Computed properties of La2Te2BrCl (P21/c)

La2Te2BrCl was modelled from LaTeCl (Pnma) by making a 2 + 2 superlattice of Cl and Br (010) planes (on the ordered crystal's own axes).

How was it computed?
VASP relaxed the cell in PBE, with PBE PAW potentials (Cl, Br, Te, La), a 450 eV cutoff, Gaussian smearing of 0.02 eV. That geometry also served for the hybrid HSE06 (VASP). A copy was also relaxed with the machine-learned potential MACE-MPA-0.

Computing times, on virtual CPUs of a shared server
Method | k-points | One run
PBE (VASP) | 3×2×2 | 6.4 min on 6 CPUs
HSE06 (VASP) | 2×1×1 | 3.5 min on 8 CPUs
MACE-MPA-0 | n/a | under 1 s on 1 CPU
One run is the wall time to compute the 24-atom cell from scratch, at fixed geometry with those k-points, plus any analysis of its bands, orbitals and charges, which differs between methods.

Spin-orbit coupling is left out of the properties listed below, though the crystal holds Te. The formation energy's elemental references include the Br2 molecule.

Where are the atoms?
Monoclinic, P21/c (No. 14), with a = 9.151 Å, b = 9.606 Å, c = 8.120 Å, β = 90.0°
Br 4e (0.129, 0.439, 0.136)
Cl 4e (0.621, 0.442, 0.137)
Te 4e (0.126, 0.831, 0.038), 4e (0.377, 0.334, 0.460)
La 4e (0.130, 0.129, 0.254), 4e (0.621, 0.139, 0.258)

What is known of its stability?
At 0 K, MACE-MPA-0 finds no imaginary vibration in a supercell of 48 atoms.

What does the calculation predict?
Property | Method and value
Band gap (eV) | PBE gives 0.80, HSE06 gives 1.51
Formation energy (eV/atom) | PBE gives −1.900, MACE-MPA-0 gives −1.974
Volume per atom (Å³) | PBE gives 29.74, MACE-MPA-0 gives 29.65
Bulk modulus (GPa) | MACE-MPA-0 gives 56
Harmonic-mean electron mass (m_e) | PBE gives 0.551

In PBE the gap is direct in this ordered cell; the valence edge is mainly Te p; the conduction edge is mainly La d. PBEsol+D3(BJ) in the program GPAW has no result, as it didn't converge within the allowed steps. The hybrid HSE06@PBE in the program GPAW has no result, as it didn't converge within the allowed steps.